Relaxed structures: AlGa3O6

In AlGa3O6, every Al atom was replaced by Sc, Y or Lu. Each began in the structure of AlGa3O6, and the atoms and the lattice relaxed within its symmetry.

ScGa3O6 (R3), held on the lattice of AlGa3O6, relaxed in PBE:
{"group": "R3", "cell": {"a": 4.996, "c": 13.493}, "sites": [["Ga", "3a", 0, 0, 0.1473], ["Ga", "3a", 0, 0, 0.6433], ["Ga", "3a", 0, 0, 0.8542], ["O", "9b", 0.0029, 0.3105, 0.2479], ["O", "9b", 0.0204, 0.7144, 0.7505], ["Sc", "3a", 0, 0, 0.36]]}
